Relaxed structures: Sc8CAs3S3

In Sc8CAs3S3, one As atom in 6 was replaced by Si, P or Ge. All runs used one cell of 30 atoms, in which the atoms and the lattice relaxed.

Sc8CAs3S3 (R-3m), relaxed in r2SCAN:
{"group": "R-3m", "cell": {"a": 7.424, "c": 18.42}, "sites": [["As", "9d", 0, 0.5, 0.5], ["C", "3a", 0, 0, 0], ["S", "9e", 0, 0.5, 0], ["Sc", "6c", 0, 0, 0.2503], ["Sc", "18h", 0.0354, 0.5177, 0.7397]]}

Sc8CAs3S3 (R-3m), relaxed in PBEsol:
{"group": "R-3m", "cell": {"a": 7.334, "c": 18.279}, "sites": [["As", "9d", 0, 0.5, 0.5], ["C", "3a", 0, 0, 0], ["S", "9e", 0, 0.5, 0], ["Sc", "6c", 0, 0, 0.2514], ["Sc", "18h", 0.0351, 0.5176, 0.7391]]}

Si substituting for As in Sc8CAs3S3 (R-3m), 1 in 6, relaxed in r2SCAN:
{"group": "C2/m", "cell": {"a": 12.851, "b": 7.432, "c": 13.02, "beta": 109.24}, "sites": [["As", "2d", 0, 0.5, 0.5], ["As", "4e", 0.25, 0.25, 0], ["As", "4f", 0.25, 0.25, 0.5], ["C", "4i", 0.2486, 0.5, 0.7486], ["S", "4i", 0.2499, 0.5, 0.2496], ["S", "8j", 0.0001, 0.2507, 0.7495], ["Sc", "4i", 0.1231, 0, 0.8757], ["Sc", "4i", 0.1249, 0.5, 0.3745], ["Sc", "4i", 0.1377, 0, 0.3595], ["Sc", "4i", 0.1379, 0.5, 0.8597], ["Sc", "8j", 0.1376, 0.222, 0.1391], ["Sc", "8j", 0.1388, 0.2762, 0.6403], ["Si", "2a", 0, 0, 0]]}

Si substituting for As in Sc8CAs3S3 (R-3m), 1 in 6, relaxed in PBEsol:
{"group": "C2/m", "cell": {"a": 12.687, "b": 7.338, "c": 12.911, "beta": 109.11}, "sites": [["As", "2a", 0, 0, 0], ["As", "4e", 0.25, 0.25, 0], ["As", "4f", 0.25, 0.25, 0.5], ["C", "4i", 0.2485, 0, 0.2488], ["S", "4i", 0.2498, 0.5, 0.2503], ["S", "8j", 0.0001, 0.2495, 0.7503], ["Sc", "4i", 0.1231, 0.5, 0.3739], ["Sc", "4i", 0.1244, 0, 0.8729], ["Sc", "4i", 0.1371, 0, 0.3589], ["Sc", "4i", 0.1373, 0.5, 0.8586], ["Sc", "8j", 0.1384, 0.2774, 0.6404], ["Sc", "8j", 0.1388, 0.2241, 0.1412], ["Si", "2d", 0, 0.5, 0.5]]}

P substituting for As in Sc8CAs3S3 (R-3m), 1 in 6, relaxed in r2SCAN:
{"group": "C2/m", "cell": {"a": 12.82, "b": 7.425, "c": 12.968, "beta": 109.39}, "sites": [["As", "2d", 0, 0.5, 0.5], ["As", "4e", 0.25, 0.25, 0], ["As", "4f", 0.25, 0.25, 0.5], ["C", "4i", 0.249, 0, 0.2491], ["P", "2a", 0, 0, 0], ["S", "4i", 0.2487, 0.5, 0.2474], ["S", "8j", 0.0006, 0.25, 0.7503], ["Sc", "4i", 0.1222, 0, 0.8773], ["Sc", "4i", 0.1249, 0.5, 0.3738], ["Sc", "4i", 0.1369, 0, 0.3588], ["Sc", "4i", 0.1379, 0.5, 0.8604], ["Sc", "8j", 0.1355, 0.2215, 0.1369], ["Sc", "8j", 0.14, 0.2763, 0.6415]]}

P substituting for As in Sc8CAs3S3 (R-3m), 1 in 6, relaxed in PBEsol:
{"group": "C2/m", "cell": {"a": 12.666, "b": 7.337, "c": 12.858, "beta": 109.33}, "sites": [["As", "2d", 0, 0.5, 0.5], ["As", "4e", 0.25, 0.25, 0], ["As", "4f", 0.25, 0.25, 0.5], ["C", "4i", 0.2488, 0, 0.2489], ["P", "2a", 0, 0, 0], ["S", "4i", 0.2485, 0.5, 0.247], ["S", "8j", 0.0006, 0.25, 0.7504], ["Sc", "4i", 0.1217, 0, 0.876], ["Sc", "4i", 0.1244, 0.5, 0.3722], ["Sc", "4i", 0.1365, 0, 0.3579], ["Sc", "4i", 0.1375, 0.5, 0.8595], ["Sc", "8j", 0.1356, 0.2215, 0.1378], ["Sc", "8j", 0.1404, 0.2762, 0.6426]]}

Ge substituting for As in Sc8CAs3S3 (R-3m), 1 in 6, relaxed in r2SCAN:
{"group": "C2/m", "cell": {"a": 12.864, "b": 7.43, "c": 13.027, "beta": 109.19}, "sites": [["As", "2d", 0, 0.5, 0.5], ["As", "4e", 0.25, 0.25, 0], ["As", "4f", 0.25, 0.25, 0.5], ["C", "4i", 0.2486, 0.5, 0.7486], ["Ge", "2a", 0, 0, 0], ["S", "4i", 0.2497, 0, 0.7498], ["S", "8j", 0.0001, 0.2505, 0.2505], ["Sc", "4i", 0.1238, 0, 0.875], ["Sc", "4i", 0.1248, 0.5, 0.3747], ["Sc", "4i", 0.1376, 0.5, 0.8594], ["Sc", "4i", 0.1378, 0, 0.3599], ["Sc", "8j", 0.1385, 0.2762, 0.64], ["Sc", "8j", 0.1386, 0.2226, 0.1401]]}

Ge substituting for As in Sc8CAs3S3 (R-3m), 1 in 6, relaxed in PBEsol:
{"group": "C2/m", "cell": {"a": 12.701, "b": 7.336, "c": 12.92, "beta": 109.05}, "sites": [["As", "2d", 0, 0.5, 0.5], ["As", "4e", 0.25, 0.25, 0], ["As", "4f", 0.25, 0.25, 0.5], ["C", "4i", 0.2484, 0.5, 0.7486], ["Ge", "2a", 0, 0, 0], ["S", "4i", 0.2494, 0, 0.7496], ["S", "8j", 0.0003, 0.2504, 0.2503], ["Sc", "4i", 0.1238, 0, 0.8731], ["Sc", "4i", 0.1244, 0.5, 0.3731], ["Sc", "4i", 0.1369, 0.5, 0.8586], ["Sc", "4i", 0.1375, 0, 0.359], ["Sc", "8j", 0.1385, 0.2759, 0.6408], ["Sc", "8j", 0.1394, 0.2231, 0.1415]]}
